Crystal record: TiV2Cr (Immm)

The starting structure is a calculated one, made by putting other elements into a structure from the Materials Project or the Crystallography Open Database and relaxing it with the learned potential PET-OMat.

Our DFT code relaxed the cell in r2SCAN, with our DFT code's soft PAW datasets, plane waves to 500 eV, Gaussian smearing of 0.1 eV. A copy was also relaxed with the hybrid HSE06 (our DFT code) and PBEsol (our DFT code).

Computing times, on virtual CPUs of a shared AMD EPYC server
Method | k-points | One run
r2SCAN (our DFT code) | 14×14×14 | 1.7 min on 1 CPU
r2SCAN (GPAW) | 14×14×14 | not given
PBEsol (our DFT code) | 14×14×14 | 58 s on 1 CPU
r2SCAN+rVV10 (our DFT code) | 14×14×14 | 58 s on 1 CPU
HSE06 (our DFT code) | 11×11×11 | 33 s on 8 CPUs
RPA@r2SCAN (VASP) | n/a | not given
One run is the wall time to compute the 4-atom cell from scratch, at fixed geometry with those k-points, plus any analysis of its bands, orbitals and charges, which differs between methods. The RPA's time for a cell covers about twenty starts of its program, on the primitive cell and several k-meshes, which count as one run.

The properties listed below are for a state with no moment on Cr. HSE06 tends to make a metal's bands too wide and its moments too large, so a GGA is often nearer to measurement. The density of states is a broadened average over interpolated bands, and can be 20% or more from the value at the Fermi level itself.

The crystal is orthorhombic (Immm). Its primitive cell in extended XYZ format, in Å:
4
Lattice="-2.9717 0 0 0 4.3245 0 1.4859 -2.1623 -4.2328" pbc="T T T"
Ti 0 0 0
V 0 2.162 -1.944
V -1.486 0 -2.289
Cr -1.486 2.162 0

Property | r2SCAN | HSE06 | PBEsol
Formation energy (eV/atom) | 0.065 | 0.237 | −0.004
Volume per atom (Å³) | 13.60 | 13.47 | 13.24
Bulk modulus (GPa) | 179 | n/a | 185
Density of states at E_F (states/eV per atom) | 1.24 | 0.91 | 1.31
Shear modulus (GPa) | 57 | n/a | 57
Debye temperature from elasticity (K) | 427 | n/a | 425

It has no band gap in r2SCAN. It has none in HSE06 either. The machine-learned potential MACE-MPA-0 disagrees on the shear modulus, giving 39 GPa.

At 0 K, PBEsol finds no imaginary vibration at the zone centre. In r2SCAN it is unstable against its elements. The RPA's numerical error is about 5 meV per atom in a crystal with a clear gap and 15 in one without, or at times three times that, so it doesn't resolve smaller differences. Its formation energies count from magnetic elements whose own energies can be 0.1 to 0.2 eV per atom off. In RPA@r2SCAN (VASP), at the r2SCAN geometry, this crystal's formation energy from the elements is 0.019 eV/atom.